Tetragonal LuGe2NbO8 from first principles

This crystal was derived from ScGe2NbO8 (I-4; itself made from HfGeO4 by substitution) by replacing Sc by Lu.

Method
r2SCAN: meta-GGA DFT (our DFT code), gave the structure
HSE06: hybrid DFT (VASP), relaxed for itself

Computing times, on virtual CPUs of a shared AMD EPYC server
Method | k-points | One run
r2SCAN (our DFT code) | 8×8×8 | 2 min on 1 CPU
mBJ (VASP) | 8×8×8 | not given
rMS-RPBEl (VASP) | 8×8×8 | not given
CAM-B3LYP (our DFT code) | 3×3×3 | 74 s on 1 CPU
HSE06 (VASP) | 3×3×3 | not given
One run is the wall time to compute the 12-atom cell from scratch, at fixed geometry with those k-points, plus any analysis of its bands, orbitals and charges, which differs between methods. Semilocal runs correct the energies, forces and stresses of CAM-B3LYP (our DFT code) and HSE06 (VASP) for a coarse k-mesh, and a single run's time leaves them out.

For the thermal conductivity, force constants were fitted to randomly displaced supercells, with k-meshes of their own, for the phonons' Boltzmann equation with three-phonon, four-phonon and isotope scattering. The crystal is perfect, ordered and at its 0 K volume, and conduction and scattering by electrons are left out. With r2SCAN or PBEsol, half of about 90 measured crystals came within a fifth and nine in ten within a factor of 2, not counting the softest and most anharmonic, for which no value is given. Heat that tunnels between modes is added, by Wigner's formula. A learned potential lacks long-range dipole forces, and is typically 10 to 25% from DFT. The HSE06 k-mesh is coarse, which can put its gap about 0.05 eV off.

Structure
The crystal is tetragonal, I-4 (No. 82), with a = 4.846 Å, c = 10.649 Å. Its sites are O 8g (0.272, 0.315, 0.1760), 8g (0.337, 0.236, 0.4128); Lu 2b (0, 0, 1/2); Ge 2a (0, 0, 0), 2c (0, 1/2, 1/4); Nb 2d (1/2, 0, 1/4).

Properties
Property | Method and value
Band gap (eV) | r2SCAN gives 3.25, HSE06 gives 4.50
Formation energy (eV/atom) | r2SCAN gives −2.562, HSE06 gives −2.462
Volume per atom (Å³) | r2SCAN gives 10.42, HSE06 gives 10.38
Mean lattice thermal conductivity at 300 K (W/(m K)) | r2SCAN gives 7.39

In r2SCAN the gap is nearly direct; the valence edge is mainly O p; the conduction edge is mainly Nb d. CAM-B3LYP typically makes a semiconductor's gap 2.5 eV too wide. The hybrid CAM-B3LYP in our DFT code disagrees on the band gap, giving 7.70 eV.

Stability
At 0 K, r2SCAN finds no imaginary vibration at the zone centre.